LaYIn2O6 (Pmn21)

LaYIn2O6 was modelled from LaInO3 (Pnma) by replacing 50% of the La by Y in an ordered pattern.

r2SCAN: meta-GGA DFT, gave the structure
HSE06: hybrid DFT, relaxed for itself
PBEsol: plane-wave DFT, relaxed for itself

Computing times, on virtual CPUs of a shared Intel Xeon server
Method | k-points | One run
r2SCAN | 4×3×4 | 2.7 min on 2 CPUs
PBEsol | 4×3×4 | 2.2 min on 1 CPU
r2SCAN+D3(BJ)-ATM | 4×3×4 | 3.4 min on 1 CPU
DD-r2SCANH | 2×2×2 | 5.4 min on 1 CPU
HSE06 | 3×2×3 | 3.9 min on 2 CPUs
One run is the wall time to compute the 20-atom cell from scratch, at fixed geometry with those k-points, plus any analysis of its bands, orbitals and charges, which differs between methods. One run of DD-r2SCANH leaves out the run for its permittivity. Semilocal runs correct the energies, forces and stresses of HSE06 for a coarse k-mesh, and a single run's time leaves them out.

The HSE06 k-mesh is coarse, which can put its gap about 0.05 eV off.

data_LaYIn2O6
_symmetry_space_group_name_H-M 'Pmn21'
_symmetry_Int_Tables_number 31
_cell_length_a 8.173
_cell_length_b 5.891
_cell_length_c 5.612
_cell_angle_alpha 90
_cell_angle_beta 90
_cell_angle_gamma 90
loop_
_atom_site_label
_atom_site_fract_x
_atom_site_fract_y
_atom_site_fract_z
O1 0 0.8137 0.1137
O2 0 0.2995 0.3554
O3 0.3197 0.0405 0.2056
O4 0.3167 0.5653 0.3195
In1 0.2487 0.2532 0.498
Y1 0 0.1829 0.972
La1 0 0.6995 0.5126

At 0 K, r2SCAN finds no imaginary vibration at the zone centre. Its r2SCAN energy of mixing from LaInO3 and YInO3 in the Pnma structure is +4 meV/atom.

Property | Method and value
Band gap (eV) | r2SCAN gives 3.42, HSE06 gives 4.28, PBEsol gives 2.79
Formation energy (eV/atom) | r2SCAN gives −2.808, HSE06 gives −2.610, PBEsol gives −2.582
Volume per atom (Å³) | r2SCAN gives 13.51, HSE06 gives 13.44, PBEsol gives 13.38
Mean static permittivity | r2SCAN gives 21.5, PBEsol gives 23.2
Bulk modulus (GPa) | PBEsol gives 156
Harmonic-mean electron mass (m_e) | r2SCAN gives 0.419, HSE06 gives 0.399, PBEsol gives 0.411

In r2SCAN the gap is direct; the valence edge is mainly O p; the conduction edge is mainly In s and O s.